Tetragonal Al5P2AsSb2 from first principles

Al5P2AsSb2 was modelled from In5P2AsSb2 (I-4m2; itself made from InP by substitution) by replacing In by Al.

How was it computed?
r2SCAN: meta-GGA DFT (our DFT code), gave the structure
HSE06: hybrid DFT (our DFT code), relaxed for itself
PBEsol: plane-wave DFT (our DFT code), relaxed for itself

Computing times, on virtual CPUs of a shared AMD EPYC server
Method | k-points | One run
r2SCAN (our DFT code) | 7×7×7 | 82 s on 1 CPU
PBEsol (our DFT code) | 7×7×7 | 42 s on 1 CPU
r2SCAN+SOC (our DFT code) | 7×7×7 | 71 s on 2 CPUs
HSE06 (our DFT code) | 4×4×4 | 65 s on 2 CPUs
One run is the wall time to compute the 10-atom cell from scratch, at fixed geometry with those k-points, plus any analysis of its bands, orbitals and charges, which differs between methods. Semilocal runs correct the energies, forces and stresses of HSE06 (our DFT code) for a coarse k-mesh, and a single run's time leaves them out.

Spin-orbit coupling is left out of the properties listed below, though the crystal holds Sb. The formation energy's elemental references include orthorhombic P. The HSE06 k-mesh is coarse, which can put its gap about 0.1 eV off.

Where are the atoms?
data_Al5P2AsSb2
_symmetry_space_group_name_H-M 'I-4m2'
_symmetry_Int_Tables_number 119
_cell_length_a 4.099
_cell_length_b 4.099
_cell_length_c 28.926
_cell_angle_alpha 90
_cell_angle_beta 90
_cell_angle_gamma 90
loop_
_atom_site_label
_atom_site_fract_x
_atom_site_fract_y
_atom_site_fract_z
P1 0.5 0 0.1574
As1 0 0.5 0.25
Al1 0 0 0.1125
Al2 0 0 0.2978
Al3 0 0 0.5
Sb1 0 0.5 0.0562

What does the calculation predict?
Property | Method and value
Band gap (eV) | r2SCAN gives 1.13, HSE06 gives 1.43, PBEsol gives 0.72
Formation energy (eV/atom) | r2SCAN gives −0.477, HSE06 gives −0.479, PBEsol gives −0.317
Volume per atom (Å³) | r2SCAN gives 24.30, HSE06 gives 24.26, PBEsol gives 24.14
Bulk modulus (GPa) | PBEsol gives 69

In r2SCAN the gap is direct; the valence edge is mainly Sb p; the conduction edge is mainly Al p. GAM in the program VASP disagrees on the formation energy, giving 0.250 eV/atom.

What is known of its stability?
At 0 K, r2SCAN finds no imaginary vibration at the zone centre.